Relaxed structures: YSF

In YSF, one S atom in 8 was replaced by As or Te. All runs used one cell of 24 atoms, in which the atoms and the lattice relaxed.

YSF (P4/nmm), relaxed in r2SCAN+rVV10:
{"group": "P4/nmm", "origin": 2, "cell": {"a": 3.765, "c": 6.793}, "sites": [["F", "2a", 0.25, 0.75, 0], ["S", "2c", 0.25, 0.25, 0.6456], ["Y", "2c", 0.25, 0.25, 0.2266]]}

YSF (P4/nmm), relaxed in PBE0:
{"group": "P4/nmm", "origin": 2, "cell": {"a": 3.768, "c": 6.814}, "sites": [["F", "2a", 0.25, 0.75, 0], ["S", "2c", 0.25, 0.25, 0.6445], ["Y", "2c", 0.25, 0.25, 0.2277]]}

As substituting for S in YSF (P4/nmm), 1 in 8, spin-polarized, relaxed in HSE06:
{"group": "I4mm", "cell": {"a": 7.563, "c": 13.787}, "sites": [["As", "2a", 0, 0, 0.3276], ["F", "8d", 0, 0.2486, 0.9985], ["F", "8d", 0, 0.251, 0.5036], ["S", "2a", 0, 0, 0.819], ["S", "4b", 0, 0.5, 0.3229], ["S", "8c", 0.246, 0.246, 0.1776], ["Y", "2a", 0, 0, 0.1027], ["Y", "2a", 0, 0, 0.6128], ["Y", "4b", 0, 0.5, 0.1156], ["Y", "8c", 0.2469, 0.2469, 0.8856]]}

As substituting for S in YSF (P4/nmm), 1 in 8, spin-polarized, relaxed in PBEsol:
{"group": "I4mm", "cell": {"a": 7.485, "c": 13.666}, "sites": [["As", "2a", 0, 0, 0.3177], ["F", "8d", 0, 0.2508, 0.9997], ["F", "8d", 0, 0.251, 0.5025], ["S", "2a", 0, 0, 0.8202], ["S", "4b", 0, 0.5, 0.3215], ["S", "8c", 0.2483, 0.2483, 0.1791], ["Y", "2a", 0, 0, 0.1057], ["Y", "2a", 0, 0, 0.6128], ["Y", "4b", 0, 0.5, 0.1144], ["Y", "8c", 0.248, 0.248, 0.8867]]}

As substituting for S in YSF (P4/nmm), 1 in 8, spin-polarized, relaxed in r2SCAN:
{"group": "I4mm", "cell": {"a": 7.577, "c": 13.789}, "sites": [["As", "2a", 0, 0, 0.3278], ["F", "8d", 0, 0.2493, 0.9987], ["F", "8d", 0, 0.2506, 0.5032], ["S", "2a", 0, 0, 0.82], ["S", "4b", 0, 0.5, 0.3235], ["S", "8c", 0.2462, 0.2462, 0.1769], ["Y", "2a", 0, 0, 0.1029], ["Y", "2a", 0, 0, 0.6129], ["Y", "4b", 0, 0.5, 0.1147], ["Y", "8c", 0.2472, 0.2472, 0.8861]]}

As substituting for S in YSF (P4/nmm), 1 in 8, spin-polarized, relaxed in r2SCAN+rVV10:
{"group": "I4mm", "cell": {"a": 7.552, "c": 13.728}, "sites": [["As", "2a", 0, 0, 0.3274], ["F", "8d", 0, 0.2497, 0.9989], ["F", "8d", 0, 0.2505, 0.503], ["S", "2a", 0, 0, 0.8202], ["S", "4b", 0, 0.5, 0.3234], ["S", "8c", 0.2464, 0.2464, 0.1769], ["Y", "2a", 0, 0, 0.1032], ["Y", "2a", 0, 0, 0.6128], ["Y", "4b", 0, 0.5, 0.1145], ["Y", "8c", 0.2473, 0.2473, 0.8864]]}

As substituting for S in YSF (P4/nmm), 1 in 8, spin-polarized, relaxed in PBE0:
{"group": "I4mm", "cell": {"a": 7.561, "c": 13.781}, "sites": [["As", "2a", 0, 0, 0.3276], ["F", "8d", 0, 0.2487, 0.9985], ["F", "8d", 0, 0.2508, 0.5035], ["S", "2a", 0, 0, 0.8192], ["S", "4b", 0, 0.5, 0.3231], ["S", "8c", 0.246, 0.246, 0.1775], ["Y", "2a", 0, 0, 0.1026], ["Y", "2a", 0, 0, 0.6129], ["Y", "4b", 0, 0.5, 0.1155], ["Y", "8c", 0.2469, 0.2469, 0.8856]]}

Te substituting for S in YSF (P4/nmm), 1 in 8, relaxed in HSE06:
{"group": "I4mm", "cell": {"a": 7.611, "c": 13.872}, "sites": [["F", "8d", 0, 0.2475, 0.9992], ["F", "8d", 0, 0.2539, 0.5019], ["S", "2a", 0, 0, 0.8208], ["S", "4b", 0, 0.5, 0.3243], ["S", "8c", 0.2484, 0.2484, 0.6766], ["Te", "2a", 0, 0, 0.3149], ["Y", "2a", 0, 0, 0.1028], ["Y", "2a", 0, 0, 0.6099], ["Y", "4b", 0, 0.5, 0.1183], ["Y", "8c", 0.243, 0.243, 0.8889]]}

Te substituting for S in YSF (P4/nmm), 1 in 8, relaxed in PBEsol:
{"group": "I4mm", "cell": {"a": 7.543, "c": 13.766}, "sites": [["F", "8d", 0, 0.2488, 0.9996], ["F", "8d", 0, 0.2537, 0.5018], ["S", "2a", 0, 0, 0.82], ["S", "4b", 0, 0.5, 0.3235], ["S", "8c", 0.2486, 0.2486, 0.6775], ["Te", "2a", 0, 0, 0.3141], ["Y", "2a", 0, 0, 0.1023], ["Y", "2a", 0, 0, 0.6098], ["Y", "4b", 0, 0.5, 0.1175], ["Y", "8c", 0.2431, 0.2431, 0.889]]}

Te substituting for S in YSF (P4/nmm), 1 in 8, relaxed in r2SCAN:
{"group": "I4mm", "cell": {"a": 7.627, "c": 13.884}, "sites": [["F", "8d", 0, 0.2482, 0.9996], ["F", "8d", 0, 0.2539, 0.5016], ["S", "2a", 0, 0, 0.822], ["S", "4b", 0, 0.5, 0.3248], ["S", "8c", 0.2482, 0.2482, 0.6757], ["Te", "2a", 0, 0, 0.3156], ["Y", "2a", 0, 0, 0.1029], ["Y", "2a", 0, 0, 0.6097], ["Y", "4b", 0, 0.5, 0.1173], ["Y", "8c", 0.2431, 0.2431, 0.8895]]}

Te substituting for S in YSF (P4/nmm), 1 in 8, relaxed in r2SCAN+rVV10:
{"group": "I4mm", "cell": {"a": 7.602, "c": 13.818}, "sites": [["F", "8d", 0, 0.2486, 0.9997], ["F", "8d", 0, 0.2539, 0.5016], ["S", "2a", 0, 0, 0.8219], ["S", "4b", 0, 0.5, 0.3247], ["S", "8c", 0.2483, 0.2483, 0.6758], ["Te", "2a", 0, 0, 0.3156], ["Y", "2a", 0, 0, 0.1028], ["Y", "2a", 0, 0, 0.6096], ["Y", "4b", 0, 0.5, 0.117], ["Y", "8c", 0.2431, 0.2431, 0.8896]]}

Te substituting for S in YSF (P4/nmm), 1 in 8, relaxed in PBE0:
{"group": "I4mm", "cell": {"a": 7.609, "c": 13.866}, "sites": [["F", "8d", 0, 0.2475, 0.9992], ["F", "8d", 0, 0.254, 0.5019], ["S", "2a", 0, 0, 0.821], ["S", "4b", 0, 0.5, 0.3244], ["S", "8c", 0.2484, 0.2484, 0.6764], ["Te", "2a", 0, 0, 0.315], ["Y", "2a", 0, 0, 0.1028], ["Y", "2a", 0, 0, 0.6099], ["Y", "4b", 0, 0.5, 0.1181], ["Y", "8c", 0.243, 0.243, 0.889]]}
